Relaxed structures: Ga6Se5S

One point defect at a time was put into Ga6Se5S: Ga vacancy (site 6 of 6); Se vacancy (site 2 of 5); Se interstitial. The perfect cell has 36 atoms. Its lattice was held, and the atoms relaxed.

A neutral Ga vacancy (site 6 of 6) in Ga6Se5S (P3m1), 36-atom cell, spin-polarized, relaxed in r2SCAN+D3(BJ):
{"group": "P31m", "cell": {"a": 6.455, "c": 23.966}, "sites": [["Ga", "1a", 0, 0, 0.6686], ["Ga", "2b", "1/3", "2/3", 0.617], ["Ga", "2b", "1/3", "2/3", 0.7203], ["Ga", "3c", 0, 0.3332, 0.0474], ["Ga", "3c", 0, 0.3333, 0.9456], ["Ga", "3c", 0, 0.6663, 0.2873], ["Ga", "3c", 0, 0.6665, 0.3892], ["S", "1a", 0, 0, 0.2454], ["S", "2b", "1/3", "2/3", 0.2452], ["Se", "1a", 0, 0, 0.4378], ["Se", "2b", "1/3", "2/3", 0.4382], ["Se", "3c", 0, 0.2973, 0.7514], ["Se", "3c", 0, 0.2974, 0.5858], ["Se", "3c", 0, 0.6664, 0.8966], ["Se", "3c", 0, 0.6666, 0.0963]]}

A neutral Ga vacancy (site 6 of 6) in Ga6Se5S (P3m1), 36-atom cell, spin-polarized, relaxed in rVV10:
{"group": "P31m", "cell": {"a": 6.611, "c": 23.844}, "sites": [["Ga", "1a", 0, 0, 0.6685], ["Ga", "2b", "1/3", "2/3", 0.6148], ["Ga", "2b", "1/3", "2/3", 0.7219], ["Ga", "3c", 0, 0.3332, 0.0499], ["Ga", "3c", 0, 0.3334, 0.9456], ["Ga", "3c", 0, 0.6664, 0.2848], ["Ga", "3c", 0, 0.6665, 0.3894], ["S", "1a", 0, 0, 0.242], ["S", "2b", "1/3", "2/3", 0.2418], ["Se", "1a", 0, 0, 0.4393], ["Se", "2b", "1/3", "2/3", 0.4396], ["Se", "3c", 0, 0.2987, 0.5821], ["Se", "3c", 0, 0.299, 0.7546], ["Se", "3c", 0, 0.6665, 0.8952], ["Se", "3c", 0, 0.6666, 0.1001]]}

A neutral Se vacancy (site 2 of 5) in Ga6Se5S (P3m1), 36-atom cell, relaxed in r2SCAN+D3(BJ):
{"group": "P31m", "cell": {"a": 6.455, "c": 23.966}, "sites": [["Ga", "1a", 0, 0, 0.0536], ["Ga", "1a", 0, 0, 0.9521], ["Ga", "2b", "1/3", "2/3", 0.0539], ["Ga", "2b", "1/3", "2/3", 0.9524], ["Ga", "3c", 0, 0.3336, 0.3835], ["Ga", "3c", 0, 0.3337, 0.2818], ["Ga", "3c", 0, 0.6826, 0.7132], ["Ga", "3c", 0, 0.7161, 0.6108], ["S", "3c", 0, 0.6669, 0.24], ["Se", "1a", 0, 0, 0.7691], ["Se", "2b", "1/3", "2/3", 0.5678], ["Se", "2b", "1/3", "2/3", 0.7581], ["Se", "3c", 0, 0.3331, 0.1025], ["Se", "3c", 0, 0.334, 0.9035], ["Se", "3c", 0, 0.6676, 0.4322]]}

A neutral Se vacancy (site 2 of 5) in Ga6Se5S (P3m1), 36-atom cell, relaxed in rVV10:
{"group": "P31m", "cell": {"a": 6.611, "c": 23.844}, "sites": [["Ga", "1a", 0, 0, 0.0549], ["Ga", "1a", 0, 0, 0.9508], ["Ga", "2b", "1/3", "2/3", 0.0552], ["Ga", "2b", "1/3", "2/3", 0.9512], ["Ga", "3c", 0, 0.3334, 0.3847], ["Ga", "3c", 0, 0.3339, 0.2804], ["Ga", "3c", 0, 0.6807, 0.7145], ["Ga", "3c", 0, 0.7143, 0.6091], ["S", "3c", 0, 0.667, 0.2378], ["Se", "1a", 0, 0, 0.7712], ["Se", "2b", "1/3", "2/3", 0.5643], ["Se", "2b", "1/3", "2/3", 0.7611], ["Se", "3c", 0, 0.333, 0.105], ["Se", "3c", 0, 0.3342, 0.9009], ["Se", "3c", 0, 0.6678, 0.4346]]}

A neutral Se interstitial in Ga6Se5S (P3m1), 36-atom cell, relaxed in r2SCAN+D3(BJ):
37
Lattice="-5.5906 -3.2277 0 -5.5906 3.2277 0 0 0 -23.9658" pbc="T T T"
Ga -5.374 3.061 -22.353
Ga -3.641 -0.166 -22.346
Ga -7.303 -0.053 -22.346
Se -1.716 0.949 -21.329
Se -9.173 0.949 -21.139
Se -5.444 0.952 -21.139
S -5.605 -1.114 -18.252
S -7.464 2.122 -18.252
S -3.736 2.116 -18.239
Ga -9.329 1.047 -17.265
Ga -5.607 1.038 -17.265
Ga -1.874 1.041 -17.261
Ga -3.759 -2.167 -14.85
Ga -5.629 1.049 -14.85
Ga -1.897 1.054 -14.848
Se -5.628 -1.101 -13.696
Se -1.896 -1.093 -13.696
Se -3.768 2.135 -13.71
Se -7.662 0.069 -10.748
Se -3.926 0.083 -10.748
Se -0.187 0.067 -10.545
Ga -2.133 -1.038 -9.541
Ga -5.794 -0.923 -9.541
Ga -3.854 2.184 -9.505
Ga -2.203 -1.097 -7.133
Ga -5.777 -0.833 -7.133
Ga -3.756 2.127 -7.08
Se -0.197 0.073 -6.316
Se -3.923 0.048 -5.827
Se -7.629 0.084 -5.827
Se -0.983 0.526 -3.979
Se -9.168 0.949 -2.079
Se -5.442 0.948 -2.079
Se -1.737 0.962 -1.618
Ga -3.737 -0.216 -0.793
Ga -7.308 0.055 -0.793
Ga -5.316 3.028 -0.803

A neutral Se interstitial in Ga6Se5S (P3m1), 36-atom cell, relaxed in rVV10:
37
Lattice="-5.7257 -3.3057 0 -5.7257 3.3057 0 0 0 -23.8444" pbc="T T T"
Ga -3.824 -0.12 -22.219
Ga -7.57 0.003 -22.219
Ga -5.596 3.189 -22.215
Se -1.852 1.027 -21.186
Se -9.484 1.025 -20.988
Se -5.666 1.026 -20.988
S -5.749 -1.138 -18.204
S -7.651 2.179 -18.204
S -3.832 2.17 -18.195
Ga -9.56 1.075 -17.207
Ga -5.747 1.068 -17.207
Ga -1.927 1.071 -17.204
Ga -9.573 1.083 -14.751
Ga -5.761 1.074 -14.751
Ga -1.942 1.079 -14.75
Se -5.761 -1.13 -13.579
Se -7.664 2.185 -13.579
Se -3.858 2.185 -13.589
Se -7.76 0.018 -10.741
Se -3.932 0.037 -10.741
Se -0.095 0.013 -10.526
Ga -2.098 -1.114 -9.51
Ga -5.846 -0.995 -9.51
Ga -3.851 2.181 -9.463
Ga -2.158 -1.21 -7.058
Ga -5.793 -0.895 -7.058
Ga -3.714 2.102 -6.989
Se -0.088 0.008 -6.285
Se -7.696 0.019 -5.703
Se -3.901 -0.019 -5.703
Se -1.016 0.544 -3.967
Se -9.497 1.029 -2.157
Se -5.676 1.036 -2.157
Se -1.896 1.052 -1.618
Ga -3.955 -0.173 -0.833
Ga -7.59 0.143 -0.833
Ga -5.542 3.158 -0.832
